Crystal record: Ni2CuAl3 (Cmmm)

The starting structure is that of NiAl (Pm-3m), with 1/3 of the Ni replaced by Cu in one ordered arrangement.

How was it computed?
Structure relaxed by PBEsol in the program VASP. Relaxed separately: the machine-learned potential MACE-MPA-0.

Computing times, on virtual CPUs of a shared server
Method | k-points | One run
PBEsol (VASP) | 9×9×12 | 4.6 min on 1 CPU
MACE-MPA-0 | n/a | under 1 s on 1 CPU
One run is the wall time to compute the 6-atom cell from scratch, at fixed geometry with those k-points, plus any analysis of its bands, orbitals and charges, which differs between methods.

The density of states is a broadened average over interpolated bands, and can be 20% or more from the value at the Fermi level itself. The properties listed below are for a state with no moment on Ni.

What does the calculation predict?
Method | Formation energy (eV/atom) | Volume per atom (Å³) | Bulk modulus (GPa) | Density of states at E_F (states/eV per atom)
PBEsol | −0.542 | 12.07 | n/a | 0.27
MACE-MPA-0 | −0.509 | 12.28 | 158 | n/a

It has no band gap in PBEsol, and the states at the Fermi level are mainly Ni d. The force field EAM disagrees on the volume per atom, giving 13.53 Å³.

What is known of its stability?
At 0 K, MACE-MPA-0 finds no imaginary vibration in a supercell of 12 atoms.

Where are the atoms?
The crystal is orthorhombic (Cmmm). Its primitive cell in extended XYZ format, in Å:
6
Lattice="2.0407 -6.1338 0 2.0407 6.1338 0 0 0 2.8936" pbc="T T T"
Al 2.041 -4.033 1.447
Al 2.041 4.033 1.447
Al 2.041 0 1.447
Ni 2.041 2.026 0
Ni 2.041 -2.026 0
Cu 0 0 0